Computed properties of MnTiAsBi (P3m1)

MnTiAsBi was modelled from MnTiAsSb (P3m1; itself made from MnSb by substitution) by replacing Sb by Bi.

We optimised the atoms and lattice with plane-wave PBE, keeping the symmetry. For comparison we relaxed it with the machine-learned potential MACE-MPA-0.

Computing times, on virtual CPUs of a shared Intel Xeon (Granite Rapids) server
Method | k-points | One run
PBE | 12×12×7 | 2.1 min on 2 CPUs
MACE-MPA-0 | n/a | under 1 s on 1 CPU
One run is the wall time to compute the 4-atom cell from scratch, at fixed geometry with those k-points, plus any analysis of its bands, orbitals and charges, which differs between methods.

The density of states is a broadened average over interpolated bands, and can be 20% or more from the value at the Fermi level itself. The formation energy's elemental references include antiferromagnetic fcc Mn. The Fermi velocity is from interpolated bands, which at times puts it 10 to 20% too low. Bulk MnTiAsBi was computed with parallel spins. At its relaxed geometry under PBE, the lower of two antiparallel starts ends about 25 meV per magnetic atom higher, and no other order was tried.

The crystal is trigonal (P3m1). Its primitive cell in extended XYZ format, in Å:
4
Lattice="3.7586 0 0 -1.8793 3.255 0 0 0 6.5388" pbc="T T T"
Ti 0 0 6.302
Mn 0 0 3.493
As 1.879 1.085 4.839
Bi 0 2.17 1.713

Formation energy (eV/atom): PBE gives −0.222, MACE-MPA-0 gives −0.258
Spin moment per atom (μB): PBE gives 0.87
Volume per atom (Å³): PBE gives 20.00, MACE-MPA-0 gives 20.08
Bulk modulus (GPa): MACE-MPA-0 gives 68
Density of states at E_F (states/eV per atom): PBE gives 0.74
Mean Fermi velocity (10⁵ m/s): PBE gives 3.2

It has no band gap in PBE, and the states at the Fermi level are mainly Ti d and Mn d.

At 0 K, MACE-MPA-0 finds no imaginary vibration in a supercell of 32 atoms.